Relaxed structures: Cs2Sb2Al2O7

In Cs2Sb2Al2O7, one Cs atom in 6 was replaced by K, Rb or Ba. All runs used one cell of 39 atoms, in which the atoms and the lattice relaxed.

Cs2Sb2Al2O7 (P-3m1), relaxed in r2SCAN:
{"group": "P-3m1", "cell": {"a": 5.725, "c": 8.955}, "sites": [["Al", "2c", 0, 0, 0.1907], ["Cs", "2d", "1/3", "2/3", 0.5974], ["O", "1a", 0, 0, 0], ["O", "6i", 0.1671, 0.3342, 0.2629], ["Sb", "2d", "1/3", "2/3", 0.1454]]}

K substituting for Cs in Cs2Sb2Al2O7 (P-3m1), 1 in 6, relaxed in r2SCAN:
{"group": "R3", "cell": {"a": 9.896, "c": 26.688}, "sites": [["Al", "9b", 0.0001, 0.6658, 0.2698], ["Al", "9b", 0.0007, 0.667, 0.7311], ["Cs", "3a", 0, 0, 0.4691], ["Cs", "3a", 0, 0, 0.8026], ["Cs", "9b", 0.0001, 0.3255, 0.1979], ["K", "3a", 0, 0, 0.1199], ["O", "9b", 0, 0.4997, 0.0885], ["O", "9b", 0.0001, 0.6653, 0.3338], ["O", "9b", 0.0008, 0.8344, 0.5787], ["O", "9b", 0.0047, 0.5017, 0.7554], ["O", "9b", 0.1664, 0.1656, 0.9121], ["O", "9b", 0.1665, 0.1665, 0.2459], ["O", "9b", 0.1682, 0.3381, 0.7556], ["Sb", "3a", 0, 0, 0.2851], ["Sb", "3a", 0, 0, 0.6183], ["Sb", "3a", 0, 0, 0.9516], ["Sb", "9b", 0.0003, 0.3335, 0.7157]]}

K substituting for Cs in Cs2Sb2Al2O7 (P-3m1), 1 in 6, relaxed in PBEsol:
{"group": "R3", "cell": {"a": 9.889, "c": 26.463}, "sites": [["Al", "9b", 0.0001, 0.6661, 0.2689], ["Al", "9b", 0.0006, 0.6668, 0.7319], ["Cs", "3a", 0, 0, 0.4691], ["Cs", "3a", 0, 0, 0.8025], ["Cs", "9b", 0.0001, 0.327, 0.1981], ["K", "3a", 0, 0, 0.1215], ["O", "9b", 0.0001, 0.6658, 0.3338], ["O", "9b", 0.0007, 0.8345, 0.5773], ["O", "9b", 0.0046, 0.5015, 0.7568], ["O", "9b", 0.1662, 0.1656, 0.9107], ["O", "9b", 0.1662, 0.3333, 0.4232], ["O", "9b", 0.1664, 0.1664, 0.2442], ["O", "9b", 0.1681, 0.338, 0.7569], ["Sb", "3a", 0, 0, 0.2844], ["Sb", "3a", 0, 0, 0.6179], ["Sb", "3a", 0, 0, 0.9512], ["Sb", "9b", 0.0003, 0.3335, 0.7161]]}

K substituting for Cs in Cs2Sb2Al2O7 (P-3m1), 1 in 6, relaxed in r2SCAN+rVV10:
{"group": "R3", "cell": {"a": 9.868, "c": 26.14}, "sites": [["Al", "9b", 0.0001, 0.6665, 0.6017], ["Al", "9b", 0.0004, 0.6662, 0.7322], ["Cs", "3a", 0, 0, 0.4693], ["Cs", "3a", 0, 0, 0.8024], ["Cs", "9b", 0, 0.3285, 0.1976], ["K", "3a", 0, 0, 0.1264], ["O", "9b", 0, 0.834, 0.2433], ["O", "9b", 0, 0.4991, 0.0895], ["O", "9b", 0.0006, 0.8348, 0.5779], ["O", "9b", 0.0024, 0.6679, 0.0003], ["O", "9b", 0.0049, 0.5013, 0.757], ["O", "9b", 0.1659, 0.1652, 0.9109], ["O", "9b", 0.1682, 0.338, 0.7566], ["Sb", "3a", 0, 0, 0.2839], ["Sb", "3a", 0, 0, 0.6187], ["Sb", "3a", 0, 0, 0.9517], ["Sb", "9b", 0.0002, 0.3325, 0.049]]}

Rb substituting for Cs in Cs2Sb2Al2O7 (P-3m1), 1 in 6, relaxed in r2SCAN:
{"group": "R3", "cell": {"a": 9.906, "c": 26.646}, "sites": [["Al", "9b", 0.0001, 0.6668, 0.936], ["Al", "9b", 0.0003, 0.6672, 0.0643], ["Cs", "3a", 0, 0, 0.4684], ["Cs", "3a", 0, 0, 0.8016], ["Cs", "9b", 0, 0.33, 0.1982], ["O", "9b", 0, 0.8337, 0.2447], ["O", "9b", 0, 0.4995, 0.0883], ["O", "9b", 0.0003, 0.8341, 0.5788], ["O", "9b", 0.0015, 0.6676, 0.0002], ["O", "9b", 0.0026, 0.5007, 0.7554], ["O", "9b", 0.1662, 0.1659, 0.9119], ["O", "9b", 0.1675, 0.3359, 0.7552], ["Rb", "3a", 0, 0, 0.1301], ["Sb", "3a", 0, 0, 0.2843], ["Sb", "3a", 0, 0, 0.6184], ["Sb", "3a", 0, 0, 0.9515], ["Sb", "9b", 0.0001, 0.3328, 0.0489]]}

Rb substituting for Cs in Cs2Sb2Al2O7 (P-3m1), 1 in 6, relaxed in PBEsol:
{"group": "R3", "cell": {"a": 9.898, "c": 26.425}, "sites": [["Al", "9b", 0.0001, 0.6665, 0.3981], ["Al", "9b", 0.0006, 0.6671, 0.6016], ["Cs", "3a", 0, 0, 0.1983], ["Cs", "3a", 0, 0, 0.5314], ["Cs", "9b", 0.0025, 0.3358, 0.4684], ["O", "9b", 0.0002, 0.8342, 0.0895], ["O", "9b", 0.0011, 0.6655, 0.3332], ["O", "9b", 0.0025, 0.5007, 0.5768], ["O", "9b", 0.166, 0.1658, 0.4225], ["O", "9b", 0.166, 0.3334, 0.2437], ["O", "9b", 0.1662, 0.1661, 0.7569], ["O", "9b", 0.1672, 0.3359, 0.5765], ["Rb", "3a", 0, 0, 0.8692], ["Sb", "3a", 0, 0, 0.0489], ["Sb", "3a", 0, 0, 0.382], ["Sb", "3a", 0, 0, 0.7163], ["Sb", "9b", 0.0007, 0.3338, 0.6174]]}

Rb substituting for Cs in Cs2Sb2Al2O7 (P-3m1), 1 in 6, relaxed in r2SCAN+rVV10:
{"group": "R3", "cell": {"a": 9.876, "c": 26.176}, "sites": [["Al", "9b", 0.0002, 0.6661, 0.7319], ["Al", "9b", 0.0005, 0.6669, 0.9349], ["Cs", "3a", 0, 0, 0.4688], ["Cs", "3a", 0, 0, 0.8019], ["Cs", "9b", 0, 0.331, 0.1978], ["O", "9b", 0, 0.499, 0.0893], ["O", "9b", 0, 0.8342, 0.2432], ["O", "9b", 0.0002, 0.8345, 0.5779], ["O", "9b", 0.0028, 0.5003, 0.7566], ["O", "9b", 0.0031, 0.668, 0.0001], ["O", "9b", 0.1658, 0.1655, 0.9109], ["O", "9b", 0.1673, 0.3361, 0.7562], ["Rb", "3a", 0, 0, 0.1326], ["Sb", "3a", 0, 0, 0.2839], ["Sb", "3a", 0, 0, 0.6186], ["Sb", "3a", 0, 0, 0.9516], ["Sb", "9b", 0.0003, 0.3326, 0.0488]]}

Ba substituting for Cs in Cs2Sb2Al2O7 (P-3m1), 1 in 6, spin-polarized, relaxed in r2SCAN:
{"group": "R3", "cell": {"a": 9.892, "c": 25.765}, "sites": [["Al", "9b", 0.0016, 0.6641, 0.2677], ["Al", "9b", 0.0048, 0.667, 0.3994], ["Ba", "3a", 0, 0, 0.8699], ["Cs", "3a", 0, 0, 0.1994], ["Cs", "3a", 0, 0, 0.5304], ["Cs", "9b", 0.0075, 0.3339, 0.1332], ["O", "9b", 0.0002, 0.8354, 0.7623], ["O", "9b", 0.0023, 0.836, 0.4204], ["O", "9b", 0.0039, 0.688, 0.6668], ["O", "9b", 0.0141, 0.5075, 0.5777], ["O", "9b", 0.166, 0.3335, 0.2427], ["O", "9b", 0.1663, 0.165, 0.0882], ["O", "9b", 0.1712, 0.3482, 0.5747], ["Sb", "3a", 0, 0, 0.0466], ["Sb", "3a", 0, 0, 0.3774], ["Sb", "3a", 0, 0, 0.7185], ["Sb", "9b", 0.002, 0.334, 0.286]]}

Ba substituting for Cs in Cs2Sb2Al2O7 (P-3m1), 1 in 6, spin-polarized, relaxed in PBEsol:
{"group": "R3", "cell": {"a": 9.875, "c": 25.434}, "sites": [["Al", "9b", 0.0026, 0.6724, 0.9337], ["Al", "9b", 0.0066, 0.6667, 0.7337], ["Ba", "3a", 0, 0, 0.2018], ["Cs", "3a", 0, 0, 0.5328], ["Cs", "3a", 0, 0, 0.863], ["Cs", "9b", 0.0088, 0.3337, 0.4664], ["O", "9b", 0.0002, 0.8359, 0.0988], ["O", "9b", 0.0002, 0.4986, 0.2411], ["O", "9b", 0.0027, 0.8364, 0.7542], ["O", "9b", 0.0054, 0.699, 0.0002], ["O", "9b", 0.0144, 0.5082, 0.9107], ["O", "9b", 0.1662, 0.1648, 0.4224], ["O", "9b", 0.171, 0.3486, 0.9061], ["Sb", "3a", 0, 0, 0.0531], ["Sb", "3a", 0, 0, 0.3794], ["Sb", "3a", 0, 0, 0.7099], ["Sb", "9b", 0.0024, 0.3354, 0.6193]]}

Ba substituting for Cs in Cs2Sb2Al2O7 (P-3m1), 1 in 6, spin-polarized, relaxed in r2SCAN+rVV10:
{"group": "R3", "cell": {"a": 9.863, "c": 25.332}, "sites": [["Al", "9b", 0.0024, 0.6641, 0.2669], ["Al", "9b", 0.0055, 0.6669, 0.4004], ["Ba", "3a", 0, 0, 0.8678], ["Cs", "3a", 0, 0, 0.1994], ["Cs", "3a", 0, 0, 0.5303], ["Cs", "9b", 0.0082, 0.3338, 0.1333], ["O", "9b", 0.0001, 0.4985, 0.9085], ["O", "9b", 0.0001, 0.8361, 0.764], ["O", "9b", 0.0025, 0.8365, 0.4209], ["O", "9b", 0.0044, 0.6925, 0.6669], ["O", "9b", 0.0137, 0.5074, 0.5772], ["O", "9b", 0.1661, 0.1646, 0.0888], ["O", "9b", 0.1704, 0.3477, 0.5737], ["Sb", "3a", 0, 0, 0.0461], ["Sb", "3a", 0, 0, 0.3767], ["Sb", "3a", 0, 0, 0.7186], ["Sb", "9b", 0.0018, 0.3342, 0.2863]]}
